Computed properties of LaBiGa2O6 (R32)

This crystal was modelled from LaYAl2O6 (R32; itself made from LaAlO3 by substitution) by replacing Y by Bi, then replacing Al by Ga.

Quantum ESPRESSO relaxed the cell in PBE, with GBRV 1.5 ultrasoft PBE pseudopotentials, cutoffs of 50 Ry for the orbitals and 400 Ry for the density, and Gaussian smearing of 0.02 eV. That geometry also served for the hybrid HSE06@PBE (GPAW). A copy was also relaxed with the machine-learned potential MACE-MPA-0.

Computing times, on virtual CPUs of a shared server
Method | k-points | One run
PBE (Quantum ESPRESSO) | 7×7×7 | 2.1 min on 8 CPUs
SCAN (VASP) | 7×7×7 | not given
HSE06@PBE (GPAW) | 4×4×4 | not given
MACE-MPA-0 | n/a | under 1 s on 1 CPU
One run is the wall time to compute the 10-atom cell from scratch, at fixed geometry with those k-points, plus any analysis of its bands, orbitals and charges, which differs between methods.

A machine-learned potential finds that this structure, once disturbed, distorts and gains at least 13 meV per atom. Spin-orbit coupling is left out of the properties listed below, though the crystal holds Bi. In PBE, the valence edge lies off the points of symmetry and was only roughly located, which at times puts the hole mass 10% or more off.

Property | Method and value
Band gap (eV) | PBE gives 2.39, HSE06@PBE gives 3.52
Formation energy (eV/atom) | PBE gives −2.030, MACE-MPA-0 gives −2.206
Volume per atom (Å³) | PBE gives 12.12, MACE-MPA-0 gives 12.17
Harmonic-mean electron mass (m_e) | PBE gives 0.412
Harmonic-mean hole mass (m_e) | PBE gives 1.53

In PBE the gap is indirect; the valence edge is mainly O p; the conduction edge is mainly Bi p.

At 0 K, MACE-MPA-0 finds it unstable, with imaginary vibration at the zone centre (down to 124i cm⁻¹).

Trigonal, R32 (No. 155, hexagonal axes), with a = 5.593 Å, c = 13.420 Å
O 9d (0, 0.4226, 0), 9e (0, 0.5709, 1/2)
Ga 6c (0, 0, 0.2495)
Bi 3a (0, 0, 0)
La 3b (0, 0, 1/2)

La has 3 O at 2.40 Å; Ga has 6 O at 2.00 to 2.02 Å; Bi has 3 O at 2.36 Å.